Relaxed structures: Na6GeS

Hydrostatic pressure was applied to Na6GeS. The atoms and the lattice relaxed at each pressure.

Na6GeS (P-6m2), at 1 GPa, relaxed in PBEsol (VASP):
{"group": "P-6m2", "cell": {"a": 5.014, "c": 8.849}, "sites": [["Ge", "1a", 0, 0, 0], ["Na", "1e", "2/3", "1/3", 0], ["Na", "1f", "2/3", "1/3", 0.5], ["Na", "2g", 0, 0, 0.3208], ["Na", "2h", "1/3", "2/3", 0.1672], ["S", "1d", "1/3", "2/3", 0.5]]}

Na6GeS (P-6m2), at 2 GPa, relaxed in PBEsol (VASP):
{"group": "P-6m2", "cell": {"a": 4.953, "c": 8.725}, "sites": [["Ge", "1a", 0, 0, 0], ["Na", "1e", "2/3", "1/3", 0], ["Na", "1f", "2/3", "1/3", 0.5], ["Na", "2g", 0, 0, 0.3221], ["Na", "2h", "1/3", "2/3", 0.1672], ["S", "1d", "1/3", "2/3", 0.5]]}

Na6GeS (P-6m2), at 4 GPa, relaxed in PBEsol (VASP):
{"group": "P-6m2", "cell": {"a": 4.854, "c": 8.528}, "sites": [["Ge", "1a", 0, 0, 0], ["Na", "1e", "2/3", "1/3", 0], ["Na", "1f", "2/3", "1/3", 0.5], ["Na", "2g", 0, 0, 0.3239], ["Na", "2h", "1/3", "2/3", 0.1671], ["S", "1d", "1/3", "2/3", 0.5]]}
